Relaxed structures: WGeSi

The amount of Zn in WGeSi was varied, by putting it in place of one Si atom in cells of 24 and 12 atoms. In each cell the atoms and the lattice relaxed.

WGeSi (P4/mmm), relaxed in PBEsol (VASP):
{"group": "P4/mmm", "cell": {"a": 3.255, "c": 8.009}, "sites": [["Ge", "2h", 0.5, 0.5, 0.1675], ["Si", "2g", 0, 0, 0.3396], ["W", "1a", 0, 0, 0], ["W", "1d", 0.5, 0.5, 0.5]]}

Zn substituting for Si in WGeSi (P4/mmm), 12.5% Zn, relaxed in PBEsol (VASP):
{"group": "I4mm", "cell": {"a": 6.502, "c": 16.135}, "sites": [["Ge", "8c", 0.2466, 0.2466, 0.0848], ["Ge", "8c", 0.2484, 0.2484, 0.4161], ["Si", "2a", 0, 0, 0.3246], ["Si", "2a", 0, 0, 0.669], ["Si", "2a", 0, 0, 0.831], ["Si", "4b", 0, 0.5, 0.1707], ["Si", "4b", 0, 0.5, 0.3303], ["W", "2a", 0, 0, 0.4998], ["W", "2a", 0, 0, 0.9969], ["W", "4b", 0, 0.5, 0.0001], ["W", "8c", 0.245, 0.245, 0.7516], ["Zn", "2a", 0, 0, 0.1668]]}

Zn substituting for Si in WGeSi (P4/mmm), 25% Zn, relaxed in PBEsol (VASP):
12
Lattice="-3.2443 3.2443 0 -3.2443 -3.2443 0 3.2443 0 8.1426" pbc="T T T"
Ge -1.622 -1.622 1.392
Ge -1.622 1.622 1.392
Zn 0 0 2.69
Si -3.244 0 2.803
W -1.622 -1.622 4.126
W -1.622 1.622 4.126
Si 0 0 5.314
Si -3.244 0 5.381
Ge -1.622 -1.622 6.772
Ge -1.622 1.622 6.772
W -3.244 0 8.094
W 0 0 8.135
